Crystal record: Ga4Al2In2Te3SeS4 (Cm)

This crystal was modelled from GaAlSeS (P3m1) by making a 1 + 1 superlattice of Al and In (0001) planes (on the ordered crystal's own axes), then replacing 75% of the Se by Te in an ordered pattern.

How was it computed?
The geometry is from rev-vdW-DF2 (VASP, 450 eV cutoff) under symmetry constraints. Single-point runs followed with G0W0@PBEsol (VASP).

Computing times, on virtual CPUs of a shared Intel Xeon server
Method | k-points | One run
rev-vdW-DF2 (VASP) | 6×6×6 | 2.8 min on 16 CPUs
r2SCAN+D3(BJ) (VASP) | 6×6×6 | 5.2 min on 12 CPUs
HSE06+D3(BJ) (VASP) | 4×4×4 | 1.9 h on 16 CPUs
G0W0@PBEsol (VASP) | 3×2×3 | 24 min on 16 CPUs
One run is the wall time to compute the 16-atom cell from scratch, at fixed geometry with those k-points, plus any analysis of its bands, orbitals and charges, which differs between methods.

The G0W0@PBEsol gap is rough, as its basis and k-mesh aren't fully converged. Spin-orbit coupling is left out of the properties listed below, though the crystal holds Te. The formation energy's elemental references include the S8 molecule.

What does the calculation predict?
Property | Method and value
Band gap (eV) | rev-vdW-DF2 gives 0.50, G0W0@PBEsol gives 1.26
Formation energy (eV/atom) | rev-vdW-DF2 gives −0.548
Volume per atom (Å³) | rev-vdW-DF2 gives 26.70

In rev-vdW-DF2 the gap is direct in this ordered cell; the valence edge is mainly Te p.

What is known of its stability?
At 0 K, the machine-learned potential PET-OMat-S+D3(BJ) finds no imaginary vibration in a supercell of 64 atoms.

Where are the atoms?
Monoclinic, Cm (No. 8), with a = 33.064 Å, b = 3.908 Å, c = 6.748 Å, β = 101.6°
In 2a (0.0740, 0, 0.072), 2a (0.5733, 0, 0.576)
Al 2a (0.3266, 0, 0.327), 2a (0.8271, 0, 0.825)
S 2a (0.6111, 0, 0.945), 2a (0.1095, 0, 0.444), 2a (0.8538, 0, 0.187), 2a (0.3548, 0, 0.686)
Ga 2a (0.2503, 0, 0.251), 2a (0.7508, 0, 0.749), 2a (0.4921, 0, 0.500), 2a (0.9929, 0, 0.986)
Te 2a (0.2086, 0, 0.875), 2a (0.7079, 0, 0.375), 2a (0.4509, 0, 0.117)
Se 2a (0.9567, 0, 0.625)